Relaxed structures: Y4Pd2Ag

In Y4Pd2Ag, one Pd atom in 8 was replaced by Co, Cd or In. All runs used one cell of 28 atoms, in which the atoms and the lattice relaxed.

Y4Pd2Ag (R-3m), relaxed in PBEsol:
{"group": "R-3m", "cell": {"a": 4.921, "c": 23.859}, "sites": [["Ag", "3a", 0, 0, 0], ["Pd", "6c", 0, 0, 0.2503], ["Y", "6c", 0, 0, 0.1279], ["Y", "6c", 0, 0, 0.3787]]}

Y4Pd2Ag (R-3m), relaxed in HSE06:
{"group": "R-3m", "cell": {"a": 4.998, "c": 24.121}, "sites": [["Ag", "3a", 0, 0, 0], ["Pd", "6c", 0, 0, 0.2508], ["Y", "6c", 0, 0, 0.1279], ["Y", "6c", 0, 0, 0.3786]]}

Co substituting for Pd in Y4Pd2Ag (R-3m), 1 in 8, relaxed in r2SCAN:
{"group": "R3m", "cell": {"a": 9.954, "c": 23.795}, "sites": [["Ag", "3a", 0, 0, 0.001], ["Ag", "9b", 0.0094, 0.5047, 0.9988], ["Co", "3a", 0, 0, 0.7519], ["Pd", "3a", 0, 0, 0.2536], ["Pd", "9b", 0.0013, 0.5006, 0.2508], ["Pd", "9b", 0.003, 0.5015, 0.7482], ["Y", "3a", 0, 0, 0.1325], ["Y", "3a", 0, 0, 0.3859], ["Y", "3a", 0, 0, 0.6325], ["Y", "3a", 0, 0, 0.8722], ["Y", "9b", 0.1674, 0.3348, 0.7116], ["Y", "9b", 0.1686, 0.3372, 0.952], ["Y", "9b", 0.1801, 0.3602, 0.2032], ["Y", "9b", 0.1801, 0.3603, 0.4589]]}

Co substituting for Pd in Y4Pd2Ag (R-3m), 1 in 8, relaxed in PBEsol:
{"group": "R3m", "cell": {"a": 9.846, "c": 23.516}, "sites": [["Ag", "3a", 0, 0, 0.0017], ["Ag", "9b", 0.0118, 0.5059, 0.9983], ["Co", "3a", 0, 0, 0.7527], ["Pd", "3a", 0, 0, 0.2547], ["Pd", "9b", 0.0022, 0.5011, 0.2512], ["Pd", "9b", 0.0037, 0.5019, 0.7475], ["Y", "3a", 0, 0, 0.1333], ["Y", "3a", 0, 0, 0.3863], ["Y", "3a", 0, 0, 0.6334], ["Y", "3a", 0, 0, 0.8723], ["Y", "9b", 0.1672, 0.3344, 0.7118], ["Y", "9b", 0.1683, 0.3366, 0.9513], ["Y", "9b", 0.18, 0.3601, 0.4589], ["Y", "9b", 0.181, 0.3621, 0.2029]]}

Co substituting for Pd in Y4Pd2Ag (R-3m), 1 in 8, relaxed in HSE06:
{"group": "R3m", "cell": {"a": 9.999, "c": 23.786}, "sites": [["Ag", "3a", 0, 0, 0.0011], ["Ag", "9b", 0.0074, 0.5037, 0.9991], ["Co", "3a", 0, 0, 0.7508], ["Pd", "3a", 0, 0, 0.2549], ["Pd", "9b", 0.0013, 0.5006, 0.2513], ["Pd", "9b", 0.0031, 0.5015, 0.7475], ["Y", "3a", 0, 0, 0.1324], ["Y", "3a", 0, 0, 0.3861], ["Y", "3a", 0, 0, 0.6309], ["Y", "3a", 0, 0, 0.8718], ["Y", "9b", 0.1667, 0.3335, 0.7118], ["Y", "9b", 0.1684, 0.3368, 0.9521], ["Y", "9b", 0.1799, 0.3597, 0.203], ["Y", "9b", 0.1805, 0.361, 0.4593]]}

Cd substituting for Pd in Y4Pd2Ag (R-3m), 1 in 8, relaxed in r2SCAN:
{"group": "R3m", "cell": {"a": 10.005, "c": 24.242}, "sites": [["Ag", "3a", 0, 0, 0.998], ["Ag", "9b", 0.1734, 0.3467, 0.3354], ["Cd", "3a", 0, 0, 0.7468], ["Pd", "3a", 0, 0, 0.2481], ["Pd", "9b", 0.1677, 0.3355, 0.0836], ["Pd", "9b", 0.1678, 0.3356, 0.5839], ["Y", "3a", 0, 0, 0.1264], ["Y", "3a", 0, 0, 0.3718], ["Y", "3a", 0, 0, 0.6122], ["Y", "3a", 0, 0, 0.8731], ["Y", "9b", 0.0004, 0.5002, 0.6228], ["Y", "9b", 0.0138, 0.5069, 0.8741], ["Y", "9b", 0.0235, 0.5117, 0.1296], ["Y", "9b", 0.1705, 0.341, 0.7118]]}

Cd substituting for Pd in Y4Pd2Ag (R-3m), 1 in 8, relaxed in PBEsol:
{"group": "R3m", "cell": {"a": 9.896, "c": 23.945}, "sites": [["Ag", "3a", 0, 0, 0.9975], ["Ag", "9b", 0.1738, 0.3476, 0.3355], ["Cd", "3a", 0, 0, 0.7458], ["Pd", "3a", 0, 0, 0.2486], ["Pd", "9b", 0.1681, 0.3361, 0.5845], ["Pd", "9b", 0.1682, 0.3363, 0.0834], ["Y", "3a", 0, 0, 0.1265], ["Y", "3a", 0, 0, 0.3724], ["Y", "3a", 0, 0, 0.6117], ["Y", "3a", 0, 0, 0.8727], ["Y", "9b", 0.0137, 0.5068, 0.8738], ["Y", "9b", 0.0223, 0.5112, 0.1298], ["Y", "9b", 0.1667, 0.3334, 0.9559], ["Y", "9b", 0.1709, 0.3418, 0.7121]]}

Cd substituting for Pd in Y4Pd2Ag (R-3m), 1 in 8, relaxed in HSE06:
{"group": "R3m", "cell": {"a": 10.051, "c": 24.236}, "sites": [["Ag", "3a", 0, 0, 0.9981], ["Ag", "9b", 0.1732, 0.3464, 0.3354], ["Cd", "3a", 0, 0, 0.7463], ["Pd", "3a", 0, 0, 0.2486], ["Pd", "9b", 0.1677, 0.3353, 0.5847], ["Pd", "9b", 0.1679, 0.3358, 0.0829], ["Y", "3a", 0, 0, 0.1266], ["Y", "3a", 0, 0, 0.3721], ["Y", "3a", 0, 0, 0.6116], ["Y", "3a", 0, 0, 0.8731], ["Y", "9b", 0.0005, 0.5002, 0.6227], ["Y", "9b", 0.0147, 0.5074, 0.8738], ["Y", "9b", 0.0226, 0.5113, 0.1298], ["Y", "9b", 0.1706, 0.3412, 0.7119]]}

In substituting for Pd in Y4Pd2Ag (R-3m), 1 in 8, relaxed in r2SCAN:
{"group": "R3m", "cell": {"a": 10.009, "c": 24.273}, "sites": [["Ag", "3a", 0, 0, 0.998], ["Ag", "9b", 0.1733, 0.3466, 0.3352], ["In", "3a", 0, 0, 0.7475], ["Pd", "3a", 0, 0, 0.248], ["Pd", "9b", 0.1676, 0.3352, 0.5841], ["Pd", "9b", 0.1679, 0.3357, 0.0835], ["Y", "3a", 0, 0, 0.1267], ["Y", "3a", 0, 0, 0.372], ["Y", "3a", 0, 0, 0.6115], ["Y", "3a", 0, 0, 0.874], ["Y", "9b", 0.0141, 0.507, 0.874], ["Y", "9b", 0.0229, 0.5115, 0.1297], ["Y", "9b", 0.1671, 0.3341, 0.9561], ["Y", "9b", 0.1716, 0.3431, 0.7114]]}

In substituting for Pd in Y4Pd2Ag (R-3m), 1 in 8, relaxed in PBEsol:
{"group": "R3m", "cell": {"a": 9.901, "c": 23.966}, "sites": [["Ag", "3a", 0, 0, 0.9974], ["Ag", "9b", 0.1741, 0.3482, 0.3354], ["In", "3a", 0, 0, 0.7463], ["Pd", "3a", 0, 0, 0.2486], ["Pd", "9b", 0.1679, 0.3357, 0.5848], ["Pd", "9b", 0.1684, 0.3368, 0.0832], ["Y", "3a", 0, 0, 0.1268], ["Y", "3a", 0, 0, 0.3726], ["Y", "3a", 0, 0, 0.6109], ["Y", "3a", 0, 0, 0.8733], ["Y", "9b", 0.0139, 0.5069, 0.8738], ["Y", "9b", 0.0215, 0.5108, 0.1299], ["Y", "9b", 0.1672, 0.3345, 0.9559], ["Y", "9b", 0.172, 0.344, 0.7118]]}

In substituting for Pd in Y4Pd2Ag (R-3m), 1 in 8, relaxed in HSE06:
{"group": "R3m", "cell": {"a": 10.049, "c": 24.275}, "sites": [["Ag", "3a", 0, 0, 0.9981], ["Ag", "9b", 0.1732, 0.3465, 0.3352], ["In", "3a", 0, 0, 0.7468], ["Pd", "3a", 0, 0, 0.2485], ["Pd", "9b", 0.1676, 0.3352, 0.5849], ["Pd", "9b", 0.168, 0.3359, 0.0828], ["Y", "3a", 0, 0, 0.1267], ["Y", "3a", 0, 0, 0.3724], ["Y", "3a", 0, 0, 0.6109], ["Y", "3a", 0, 0, 0.8737], ["Y", "9b", 0.0152, 0.5076, 0.8738], ["Y", "9b", 0.0219, 0.511, 0.1299], ["Y", "9b", 0.1669, 0.3339, 0.956], ["Y", "9b", 0.1715, 0.343, 0.7117]]}
